Relaxed structures: Co2Pt5Ni5

One point defect at a time was put into Co2Pt5Ni5: Co vacancy; N interstitial. The perfect cell has 36 atoms. Its lattice was held, and the atoms relaxed.

A neutral Co vacancy in Co2Pt5Ni5 (C2/m), 36-atom cell, spin-polarized, relaxed in r2SCAN:
35
Lattice="-5.6478 -5.4747 0.0031 -5.6478 5.4747 0.0031 3.8055 0 -7.4395" pbc="T T T"
Ni -1.84 -1.799 -7.424
Co 1.855 -1.839 -7.426
Ni -1.84 1.799 -7.424
Co 1.855 1.839 -7.426
Ni -3.719 -1.806 -5.672
Pt -5.533 0 -5.686
Ni 1.916 0 -5.66
Ni -3.719 1.806 -5.672
Pt -1.908 -3.66 -5.649
Pt 0.068 -1.827 -5.62
Pt -1.908 0 -5.604
Pt 0.068 1.827 -5.62
Pt -1.908 3.66 -5.649
Pt -3.738 -3.654 -3.707
Ni -1.852 -1.862 -3.703
Ni -5.638 -1.814 -3.721
Ni -7.471 0 -3.728
Pt -3.753 0 -3.721
Ni -0.031 0 -3.717
Ni -5.638 1.814 -3.721
Ni -1.852 1.862 -3.703
Pt -3.738 3.654 -3.707
Pt -5.604 -3.624 -1.795
Pt -7.556 -1.769 -1.766
Ni -3.749 -1.83 -1.779
Ni -9.434 0 -1.815
Pt -5.579 0 -1.788
Pt -1.901 0 -1.801
Pt -7.556 1.769 -1.766
Ni -3.749 1.83 -1.779
Pt -5.604 3.624 -1.795
Co -9.376 -1.837 -0.014
Ni -11.266 0 -0.009
Co -3.703 0 -0.012
Co -9.376 1.837 -0.014

A neutral Co vacancy in Co2Pt5Ni5 (C2/m), 36-atom cell, spin-polarized, relaxed in PBEsol:
35
Lattice="-5.5928 -5.4542 -0.0009 -5.5928 5.4542 -0.0009 3.7633 0 -7.3772" pbc="T T T"
Ni -1.802 -1.818 -7.37
Co 1.835 -1.826 -7.365
Ni -1.802 1.818 -7.37
Co 1.835 1.826 -7.365
Pt -5.471 0 -5.685
Pt -1.871 -3.652 -5.594
Ni -3.698 -1.821 -5.635
Pt 0.055 -1.81 -5.565
Pt -1.912 0 -5.608
Ni 1.89 0 -5.605
Ni -3.698 1.821 -5.635
Pt 0.055 1.81 -5.565
Pt -1.871 3.652 -5.594
Pt -3.701 -3.646 -3.673
Ni -5.582 -1.807 -3.692
Ni -1.842 -1.84 -3.688
Ni -7.4 0 -3.686
Pt -3.724 0 -3.714
Ni -0.011 0 -3.676
Ni -5.582 1.807 -3.692
Ni -1.842 1.84 -3.688
Pt -3.701 3.646 -3.673
Pt -5.563 -3.617 -1.787
Ni -3.706 -1.822 -1.784
Ni -9.33 0 -1.757
Pt -5.535 0 -1.77
Pt -1.89 0 -1.801
Ni -3.706 1.822 -1.784
Pt -5.563 3.617 -1.787
Pt -7.484 -1.758 -1.734
Pt -7.484 1.758 -1.734
Co -3.71 -3.584 -0.02
Ni -11.177 0 -0.014
Co -3.674 0 -0.011
Co -3.71 3.584 -0.02

A neutral N interstitial in Co2Pt5Ni5 (C2/m), 36-atom cell, spin-polarized, relaxed in r2SCAN:
37
Lattice="-5.6478 -5.4747 0.0031 -5.6478 5.4747 0.0031 3.8055 0 -7.4395" pbc="T T T"
Ni -1.851 -1.877 -7.43
Co -3.703 -0.049 -7.405
Ni -1.851 1.778 -7.43
Co 1.864 1.776 -7.418
Co -3.783 3.6 -7.415
Ni -1.873 5.425 -7.431
Ni 1.905 -0.049 -5.654
Pt -1.923 -3.682 -5.632
Ni -3.73 -1.886 -5.625
Pt 0.059 -1.869 -5.625
Pt -1.909 -0.049 -5.624
Ni -3.73 1.787 -5.625
Pt 0.059 1.771 -5.625
Pt -1.923 3.583 -5.632
Pt -5.583 -0.049 -5.475
Pt -3.747 -3.685 -3.73
Ni -5.635 -1.877 -3.688
Ni -1.841 -1.867 -3.733
Ni -7.486 -0.049 -3.72
Pt -3.726 -0.049 -3.67
Ni -0.005 -0.049 -3.726
Ni -5.635 1.778 -3.688
Ni -1.841 1.768 -3.733
Pt -3.747 3.587 -3.73
Ni -9.383 -0.049 -1.935
Pt -5.6 -3.681 -1.825
Pt -7.534 -1.9 -1.835
Ni -3.746 -1.872 -1.77
Pt -5.579 -0.049 -1.763
Pt -1.896 -0.049 -1.798
Pt -7.534 1.801 -1.835
Ni -3.746 1.774 -1.77
Pt -5.6 3.582 -1.825
N -9.44 -0.049 -0.12
Co -3.691 -0.049 -0.008
Co -9.364 1.857 -0.008
Co -3.717 3.519 -0.011

A neutral N interstitial in Co2Pt5Ni5 (C2/m), 36-atom cell, spin-polarized, relaxed in PBEsol:
37
Lattice="-5.5928 -5.4542 -0.0009 -5.5928 5.4542 -0.0009 3.7633 0 -7.3772" pbc="T T T"
Ni -1.834 -1.868 -7.377
Co -3.685 -0.049 -7.359
Ni -1.834 1.769 -7.377
Co 1.845 1.772 -7.36
Co -3.748 3.584 -7.36
Ni -1.848 5.405 -7.371
Pt -1.898 -3.666 -5.589
Ni -3.692 -1.876 -5.582
Pt 0.056 -1.869 -5.586
Pt -1.882 -0.049 -5.594
Ni 1.881 -0.049 -5.609
Ni -3.692 1.777 -5.582
Pt 0.056 1.77 -5.586
Pt -1.898 3.567 -5.589
Pt -5.533 -0.049 -5.446
Pt -3.715 -3.668 -3.703
Ni -5.585 -1.87 -3.665
Ni -1.829 -1.857 -3.697
Ni -7.431 -0.049 -3.702
Ni -0.005 -0.049 -3.705
Ni -5.585 1.771 -3.665
Ni -1.829 1.759 -3.697
Pt -3.715 3.57 -3.703
Pt -3.688 -0.049 -3.645
Ni -9.303 -0.049 -1.917
Pt -5.556 -3.67 -1.806
Pt -7.466 -1.889 -1.823
Pt -5.543 -0.049 -1.762
Pt -1.878 -0.049 -1.778
Pt -7.466 1.791 -1.823
Pt -5.556 3.572 -1.806
Ni -3.712 -1.869 -1.749
Ni -3.712 1.771 -1.749
N -9.3 -0.049 -0.113
Co -3.662 -0.049 -0.007
Co -9.284 1.816 -0.009
Co -3.691 3.54 -0.008
